Relaxed structures: V8Cr

In V8Cr, every V atom was replaced by Ti, Mn or Hf. Each began in the structure of V8Cr, and the atoms and the lattice relaxed within its symmetry.

Mn8Cr (I4/mmm), held on the lattice of V8Cr, spin-polarized, relaxed in PBEsol (doubtful):
{"group": "I4/mmm", "cell": {"a": 8.833, "c": 2.935}, "sites": [["Cr", "2a", 0, 0, 0], ["Mn", "8h", 0.1619, 0.1619, 0.5], ["Mn", "8i", 0, 0.3343, 0]]}
